Relaxed structures: InSnBi

In InSnBi, a fraction x of the Sn atoms was replaced by Ge. Every composition used one cell of 12 atoms with 4 of these sites, and the atoms and the lattice relaxed.

InSnBi (Cm), relaxed in PBEsol (our DFT code):
{"group": "Cm", "cell": {"a": 5.136, "b": 5.086, "c": 6.817, "beta": 111.9}, "sites": [["Bi", "2a", 0.3256, 0, 0.652], ["In", "2a", 0.0005, 0, 0.9985], ["Sn", "2a", 0.158, 0.5, 0.3177]]}

InSnBi (Cm), relaxed in SOGGA11 (VASP):
{"group": "Cm", "cell": {"a": 5.205, "b": 5.179, "c": 6.851, "beta": 112.28}, "sites": [["Bi", "2a", 0.1737, 0.5, 0.3482], ["In", "2a", 0.0037, 0, 0.005], ["Sn", "2a", 0.3385, 0, 0.6786]]}

In2SnGeBi2 (Pm), relaxed in PBEsol (our DFT code):
{"group": "Pm", "cell": {"a": 5.013, "b": 5.02, "c": 6.763, "beta": 111.58}, "sites": [["Bi", "1a", 0.6808, 0, 0.3669], ["Bi", "1b", 0.1795, 0.5, 0.3582], ["Ge", "1b", 0.8355, 0.5, 0.6658], ["In", "1a", 0.9953, 0, 0.9941], ["In", "1b", 0.4979, 0.5, 0.9887], ["Sn", "1a", 0.3428, 0, 0.6899]]}

In2SnGeBi2 (Pm), relaxed in SOGGA11 (VASP):
{"group": "Pm", "cell": {"a": 5.086, "b": 5.093, "c": 6.769, "beta": 111.81}, "sites": [["Bi", "1a", 0.68, 0, 0.3703], ["Bi", "1b", 0.1811, 0.5, 0.3537], ["Ge", "1b", 0.8372, 0.5, 0.6618], ["In", "1a", 0.9937, 0, 0.999], ["In", "1b", 0.5023, 0.5, 0.9894], ["Sn", "1a", 0.3376, 0, 0.6895]]}

InGeBi (Cm), relaxed in PBEsol (our DFT code):
{"group": "Cm", "cell": {"a": 4.92, "b": 4.912, "c": 6.675, "beta": 111.57}, "sites": [["Bi", "2a", 0.1894, 0.5, 0.3745], ["Ge", "2a", 0.3397, 0, 0.6813], ["In", "2a", 0.4868, 0.5, 0.9759]]}

InGeBi (Cm), relaxed in r2SCAN (our DFT code) (doubtful: this method may have relaxed the cell to another structure than the given one):
{"group": "Cm", "cell": {"a": 4.926, "b": 5.08, "c": 6.686, "beta": 110.17}, "sites": [["Bi", "2a", 0.2186, 0.5, 0.3845], ["Ge", "2a", 0.3284, 0, 0.6804], ["In", "2a", 0.4689, 0.5, 0.9669]]}

InGeBi (Cm), relaxed in HSE06 (our DFT code):
{"group": "Cm", "cell": {"a": 4.955, "b": 4.956, "c": 6.772, "beta": 111.34}, "sites": [["Bi", "2a", 0.1928, 0.5, 0.379], ["Ge", "2a", 0.3373, 0, 0.6773], ["In", "2a", 0.4858, 0.5, 0.9755]]}
